Computed properties of PbZn5S4Te2 (Cm)

PbZn5S4Te2 was built from HgZn5S4Te2 (Cm; itself made from ZnS by substitution) by replacing Hg by Pb.

Method
HSE06: hybrid DFT (our DFT code), gave the structure
r2SCAN: meta-GGA DFT (our DFT code), relaxed for itself
PET-MAD-S 1.6: machine-learned potential, relaxed for itself

Computing times, on virtual CPUs of a shared AMD EPYC server
Method | k-points | One run
HSE06 (our DFT code) | 4×4×2 | 1.7 min on 2 CPUs
r2SCAN (our DFT code) | 7×7×3 | 3.3 min on 1 CPU
MGGAC (VASP) | 7×7×3 | not given
r2SCAN+rVV10 (our DFT code) | 7×7×3 | 75 s on 1 CPU
DD-r2SCANH+SOC (our DFT code) | 4×4×2 | 4 min on 8 CPUs
PET-MAD-S 1.6 | n/a | under 1 s on 1 CPU
One run is the wall time to compute the 12-atom cell from scratch, at fixed geometry with those k-points, plus any analysis of its bands, orbitals and charges, which differs between methods. One run of DD-r2SCANH+SOC (our DFT code) leaves out the run for its permittivity. Semilocal runs correct the energies, forces and stresses of HSE06 (our DFT code) for a coarse k-mesh, and a single run's time leaves them out.

Spin-orbit coupling is left out of the properties listed below, though the crystal holds Pb and Te. The formation energy's elemental references include the S8 molecule. The HSE06 k-mesh is coarse, which can put its gap about 0.05 eV off.

Structure
Monoclinic, Cm (No. 8), with a = 15.437 Å, b = 4.094 Å, c = 9.999 Å, β = 109.1°
S 2a (0.9997, 0, 0.636), 2a (0.7181, 0, 0.627), 2a (0.3764, 0, 0.302), 2a (0.0670, 0, 0.264)
Zn 2a (0.8836, 0, 0.754), 2a (0.5894, 0, 0.715), 2a (0.9528, 0, 0.378), 2a (0.5576, 0, 0.135), 2a (0.2875, 0, 0.065)
Te 2a (0.6764, 0, 0.994), 2a (0.4035, 0, 0.921)
Pb 2a (0.2380, 0, 0.458)

Pb has 4 S at 2.72 to 3.04 Å.

Properties
Band gap (eV): HSE06 gives 2.17, r2SCAN gives 1.66
Formation energy (eV/atom): HSE06 gives −0.677, r2SCAN gives −0.686, PET-MAD-S 1.6 gives −0.712
Volume per atom (Å³): HSE06 gives 24.87, r2SCAN gives 24.41, PET-MAD-S 1.6 gives 24.37
Bulk modulus (GPa): PET-MAD-S 1.6 gives 48
Harmonic-mean electron mass (m_e): r2SCAN gives 0.394
Harmonic-mean hole mass (m_e): r2SCAN gives 0.53

In HSE06 the gap is indirect.

Stability
At 0 K, HSE06 finds no imaginary vibration at the zone centre.